Relaxed structures: In2AlAs2Sb

The amount of Mg in strained In2AlAs2Sb was varied, by putting it in place of one In atom (next to 3 As and 1 Sb) in cells of 24 and 12 atoms. In each cell the atoms and the lattice normal to the strained plane relaxed.

In2AlAs2Sb (P3m1), under -1.6% of biaxial strain in the (0001) plane (on the ordered crystal's own axes), relaxed in r2SCAN (GPAW):
{"group": "P3m1", "cell": {"a": 4.24, "c": 10.724}, "sites": [["Al", "1a", 0, 0, 0.7512], ["As", "1a", 0, 0, 0.9798], ["As", "1b", "1/3", "2/3", 0.685], ["In", "1b", "1/3", "2/3", 0.4393], ["In", "1c", "2/3", "1/3", 0.0666], ["Sb", "1c", "2/3", "1/3", 0.3281]]}

Mg substituting for In (next to 3 As and 1 Sb) in In2AlAs2Sb (P3m1), under -1.6% of biaxial strain in the (0001) plane (on the ordered crystal's own axes), 12.5% Mg, relaxed in PBEsol (VASP):
{"group": "P3m1", "cell": {"a": 8.48, "c": 10.73}, "sites": [["Al", "1c", "2/3", "1/3", 0.7544], ["Al", "3d", 0.1681, 0.3362, 0.7542], ["As", "1b", "1/3", "2/3", 0.6824], ["As", "1c", "2/3", "1/3", 0.9827], ["As", "3d", 0.1624, 0.3248, 0.9808], ["As", "3d", 0.334, 0.167, 0.6886], ["In", "1b", "1/3", "2/3", 0.4384], ["In", "3d", 0.0066, 0.5033, 0.0582], ["In", "3d", 0.3308, 0.1654, 0.445], ["Mg", "1a", 0, 0, 0.0656], ["Sb", "1a", 0, 0, 0.3256], ["Sb", "3d", 0.5016, 0.0032, 0.3236]]}

Mg substituting for In (next to 3 As and 1 Sb) in In2AlAs2Sb (P3m1), under -1.6% of biaxial strain in the (0001) plane (on the ordered crystal's own axes), 25% Mg, spin-polarized, relaxed in PBEsol (VASP):
12
Lattice="2.1201 3.6721 0 2.1201 -3.6721 0 0 0 -21.6223" pbc="T T T"
As 0 0 -21.393
Al 0 0 -18.997
As 2.12 -1.224 -18.225
In 2.12 -1.224 -15.635
Sb 2.12 1.224 -14.331
In 2.12 1.224 -11.52
As 0 0 -10.6
Al 0 0 -8.137
As 2.12 -1.224 -7.445
In 2.12 -1.224 -4.806
Sb 2.12 1.224 -3.479
Mg 2.12 1.224 -0.571

Mg substituting for In (next to 3 As and 1 Sb) in In2AlAs2Sb (P3m1), under -1.6% of biaxial strain in the (0001) plane (on the ordered crystal's own axes), 25% Mg, spin-polarized, relaxed in r2SCAN (GPAW):
12
Lattice="2.1201 3.6721 0 2.1201 -3.6721 0 0 0 -21.6812" pbc="T T T"
As 0 0 -21.44
Al 0 0 -19.049
As 2.12 -1.224 -18.264
In 2.12 -1.224 -15.673
Sb 2.12 1.224 -14.371
In 2.12 1.224 -11.554
As 0 0 -10.629
Al 0 0 -8.168
As 2.12 -1.224 -7.465
In 2.12 -1.224 -4.822
Sb 2.12 1.224 -3.497
Mg 2.12 1.224 -0.575
